Relaxed structures: Pd3Ni3GeSi2

In Pd3Ni3GeSi2, every Pd atom was replaced by Co or Pt. Each began in the structure of Pd3Ni3GeSi2, and the atoms and the lattice relaxed within its symmetry.

Co3Ni3GeSi2 (Pm), held on the lattice of Pd3Ni3GeSi2, spin-polarized, relaxed in PBEsol (VASP):
{"group": "Pm", "cell": {"a": 6.209, "b": 3.386, "c": 6.234, "beta": 119.03}, "sites": [["Co", "1a", 0.2522, 0, 0.2534], ["Co", "1b", 0.4169, 0.5, 0.0387], ["Co", "1b", 0.9552, 0.5, 0.3718], ["Ge", "1a", 0.3336, 0, 0.6621], ["Ni", "1a", 0.0018, 0, 0.7445], ["Ni", "1a", 0.7425, 0, 0.9974], ["Ni", "1b", 0.6301, 0.5, 0.5935], ["Si", "1a", 0.661, 0, 0.3322], ["Si", "1b", 0.0067, 0.5, 0.0063]]}
